ZrMoMn (Amm2)

The starting structure is that of ZrCrMn (Amm2), with Cr replaced by Mo.

VASP relaxed the atoms and the lattice in PBE, with PBE PAW potentials (Mn_pv, Zr_sv, Mo_pv), a 520 eV cutoff, Gaussian smearing of 0.1 eV and 6×6×2 k-points along the computed cell's own vectors. The spins are collinear and spin–orbit coupling is left out, so no moment has an orbital part. An atom's moment is the part within a sphere round it, so the atoms' moments needn't add up to the cell's. In a test, such moments on V to Ni lay typically 0.2 to 0.4 μB from measured ordered moments. In a test, a search of spin orders like the one below ended with antiparallel spins for three in four known antiferromagnets, and with parallel ones for seven in eight ferromagnets.

Computing times, on virtual CPUs of a shared Intel Xeon server
Method | k-points | Work | Runs | Total CPU time
PBE (VASP) | 6×6×2 | 1 cell of 24 atoms, relaxed | 8 | 13 h
A total includes any relaxation, mostly from another method's geometry, and further runs for band edges, spin states, other properties or references, whose cells and meshes can differ.

The PBE formation energy is against the pure elements, each relaxed by the same method, and has no fitted corrections. In a test on known compounds, such values lay typically 0.05 eV per atom from measured enthalpies, and over 0.18 in one case of ten. It doesn't show whether the crystal is stable against other compounds.

The crystal is orthorhombic (Amm2). Its 24-atom cell in extended XYZ format, in Å:
24
Lattice="0 2.6183 4.5105 0 -2.6183 4.5105 16.7283 0 0" pbc="T T T"
Mn 0 0 1.504
Mn 4.182 1.257 5.29
Mn 4.182 -1.257 5.29
Mn 4.182 0 7.442
Mn 8.364 0 1.504
Mn 12.546 1.257 5.29
Mn 12.546 -1.257 5.29
Mn 12.546 0 7.442
Zr 6.73 0 6.014
Zr 5.705 0 3.005
Zr 2.659 0 3.005
Zr 1.634 0 6.014
Zr 15.094 0 6.014
Zr 14.069 0 3.005
Zr 11.023 0 3.005
Zr 9.998 0 6.014
Mo 6.118 0 0.03
Mo 2.246 0 0.03
Mo 0 -1.29 3.731
Mo 0 1.29 3.731
Mo 14.482 0 0.03
Mo 10.61 0 0.03
Mo 8.364 -1.29 3.731
Mo 8.364 1.29 3.731

Spin moments in μB, in the same order of atoms:
PBE: 0.00 1.22 1.22 1.34 0.00 −1.22 −1.22 −1.34 −0.07 −0.14 −0.14 −0.07 0.07 0.14 0.14 0.07 −0.25 −0.25 0.00 0.00 0.25 0.25 0.00 0.00

Property | Method and value
Net spin moment of the 24-atom cell | PBE gives 0.00 μB
Formation energy | PBE gives −0.124 eV/atom
Volume | PBE gives 16.46 Å³ per atom

In PBE the state given has antiparallel spins that cancel, and no gap or one of under 0.1 eV. Its spins started with sizes of 4 μB on some of the Mn. The cell was doubled to hold this order. The crystal was first relaxed from a start with parallel spins, and two other patterns of signs were then tried at that geometry. The lower lay 1 meV per atom of Mn below the first state, so it was relaxed in its turn and is the one given. The first had parallel spins, with a net moment of 5.04 μB for this cell. So small a difference leaves the true order open. The relaxation kept the symmetry of the atoms and their starting spins. Any distortions of under 0.02 Å were then averaged out.